Computed properties of IrGaSi (P2/m)

This crystal was derived from IrGe2 (C2/m) by replacing Ge by Ga, then making a 1 + 1 superlattice of Ga and Si (010) planes.

Method
VASP relaxed the cell in r2SCAN, with PBE PAW potentials (Si, Ga_d, Ir), a 450 eV cutoff, Gaussian smearing of 0.1 eV. A copy was also relaxed with the machine-learned potential PET-OMAD-S.

Computing times, on virtual CPUs of a shared AMD EPYC server
Method | k-points | One run
r2SCAN (VASP) | 10×5×4 | not given
r2SCAN (GPAW) | 10×5×4 | 6.2 min on 8 CPUs
TM (VASP) | 10×5×4 | not given
PET-OMAD-S | n/a | under 1 s on 1 CPU
One run is the wall time to compute the 12-atom cell from scratch, at fixed geometry with those k-points, plus any analysis of its bands, orbitals and charges, which differs between methods.

The density of states is a broadened average over interpolated bands, and can be 20% or more from the value at the Fermi level itself.

Properties
Property | r2SCAN | PET-OMAD-S
Formation energy (eV/atom) | −0.429 | −0.471
Volume per atom (Å³) | 15.02 | 14.63
Bulk modulus (GPa) | n/a | 169
Density of states within 0.4 eV of E_F (states/eV per atom) | 0.30 | n/a

It has no band gap in r2SCAN, and the states at the Fermi level are mainly Ir d.

Stability
At 0 K, PET-OMAD-S finds no imaginary vibration in a supercell of 48 atoms.

Structure
{"space_group": "P2/m (No. 10)", "abc_angstrom": [7.492, 3.072, 8.487], "angles": [90, 112.66, 90], "sites": [["Si", "2m", 0.6132, 0, 0.1462], ["Ga", "2n", 0.1043, 0.5, 0.6413], ["Si", "2m", 0.2904, 0, 0.3899], ["Ga", "2n", 0.2142, 0.5, 0.1036], ["Ir", "2m", 0.0492, 0, 0.8477], ["Ir", "2n", 0.5455, 0.5, 0.3505]]}